Relaxed structures: TiMoSi2

Shear strain was applied to TiMoSi2 between [001] and [100]. The strain is the decrease of the right angle between them, in hundredths of a radian. Indices refer to the conventional cell of the ordered crystal (Pmn21). Only the atoms relaxed in the strained cells.

TiMoSi2 (Pmn21), +1.5% shear strain between [001] and [100], relaxed in PBEsol (GPAW):
{"group": "Pc", "cell": {"a": 3.937, "b": 6.001, "c": 6.181, "beta": 128.69}, "sites": [["Mo", "2a", 0.3562, 0.0726, 0.3573], ["Si", "2a", 0.6495, 0.2812, 0.1496], ["Si", "2a", 0.851, 0.1947, 0.8509], ["Ti", "2a", 0.1432, 0.4287, 0.6421]]}

TiMoSi2 (Pmn21), +3% shear strain between [001] and [100], relaxed in PBEsol (GPAW):
{"group": "Pc", "cell": {"a": 3.937, "b": 6.001, "c": 6.136, "beta": 128.18}, "sites": [["Mo", "2a", 0.355, 0.0726, 0.3573], ["Si", "2a", 0.6496, 0.2813, 0.1497], ["Si", "2a", 0.851, 0.1947, 0.8508], ["Ti", "2a", 0.1444, 0.4287, 0.6422]]}

TiMoSi2 (Pmn21), +4.5% shear strain between [001] and [100], relaxed in PBEsol (GPAW):
{"group": "Pc", "cell": {"a": 3.938, "b": 6.001, "c": 6.09, "beta": 127.66}, "sites": [["Mo", "2a", 0.3538, 0.0726, 0.3572], ["Si", "2a", 0.6497, 0.2815, 0.1499], ["Si", "2a", 0.851, 0.1948, 0.8506], ["Ti", "2a", 0.1455, 0.4288, 0.6422]]}
